Relaxed structures: HfNi

The outermost plane of Hf on both faces of a (001) film of HfNi was replaced by Ti or Zr. The film has 8 atoms in its cell. They relaxed, at the in-plane lattice that an earlier step gave it.

A (001) film of HfNi, about 8 Å thick, relaxed in PBEsol (GPAW):
8
Lattice="5.1109 -0.0002 0 -1.0104 3.0509 0 0 0 19.0143" pbc="T T F"
Ni 0.285 1.787 6.541
Hf 2.867 2.642 6.59
Hf 1.309 0.434 8.463
Ni 3.843 1.273 8.498
Ni 0.257 1.778 10.516
Hf 2.791 2.617 10.551
Hf 1.233 0.408 12.425
Ni 3.816 1.264 12.473

A (001) film of HfNi, about 8 Å thick, with Ti for the outermost Hf, relaxed in PBEsol (GPAW):
8
Lattice="5.1109 -0.0002 0 -1.0104 3.0509 0 0 0 18.8987" pbc="T T F"
Ni 0.271 1.782 6.542
Ti 2.899 2.653 6.711
Hf 1.327 0.439 8.415
Ni 3.849 1.275 8.43
Ni 0.251 1.776 10.469
Hf 2.774 2.611 10.483
Ti 1.202 0.398 12.188
Ni 3.83 1.268 12.357

A (001) film of HfNi, about 8 Å thick, with Zr for the outermost Hf, relaxed in PBEsol (GPAW):
8
Lattice="5.1109 -0.0002 0 -1.0104 3.0509 0 0 0 18.8987" pbc="T T F"
Ni 0.285 1.787 6.495
Zr 2.867 2.642 6.492
Hf 1.308 0.433 8.421
Ni 3.846 1.274 8.43
Ni 0.254 1.777 10.469
Hf 2.793 2.618 10.478
Zr 1.233 0.408 12.406
Ni 3.815 1.264 12.404
